Crystal record: Y2Al2BN5 (R3m)

Y2Al2BN5 was derived from Sc2Al2BN5 (R3m; itself made from AlN by substitution) by replacing Sc by Y.

How was it computed?
PBE: plane-wave DFT (VASP), gave the structure
PET-MAD-S 1.6: machine-learned potential, relaxed for itself

Computing times, on virtual CPUs of a shared server
Method | k-points | One run
PBE (VASP) | 10×10×10 | 3.6 min on 1 CPU
PET-MAD-S 1.6 | n/a | under 1 s on 1 CPU
One run is the wall time to compute the 10-atom cell from scratch, at fixed geometry with those k-points, plus any analysis of its bands, orbitals and charges, which differs between methods.

A machine-learned potential finds that this structure, once disturbed, distorts and gains at least 364 meV per atom. In PBE, the valence edge lies off the points of symmetry and was only roughly located, which at times puts the hole mass 10% or more off.

Where are the atoms?
Trigonal, R3m (No. 160, hexagonal axes), with a = 3.273 Å, c = 40.994 Å
B 3a (0, 0, 0.0042)
N 3a (0, 0, 0.6574), 3a (0, 0, 0.2433), 3a (0, 0, 0.8494), 3a (0, 0, 0.4545), 3a (0, 0, 0.0403)
Al 3a (0, 0, 0.1976), 3a (0, 0, 0.8032)
Y 3a (0, 0, 0.6016), 3a (0, 0, 0.3984)

Y has 4 N at 2.15 to 2.30 Å; Al has 4 N at 1.88 to 1.99 Å; B has 4 N at 1.48 to 1.97 Å.

What is known of its stability?
At 0 K, PET-MAD-S 1.6 finds it unstable, with imaginary vibration at the zone centre (down to 325i cm⁻¹).

What does the calculation predict?
Property | PBE | PET-MAD-S 1.6
Band gap (eV) | 1.20 | n/a
Formation energy (eV/atom) | −0.823 | −1.008
Volume per atom (Å³) | 12.68 | 12.57
Harmonic-mean electron mass (m_e) | 0.217 | n/a
Harmonic-mean hole mass (m_e) | 5.05 | n/a

In PBE the gap is indirect; the valence edge is mainly N p.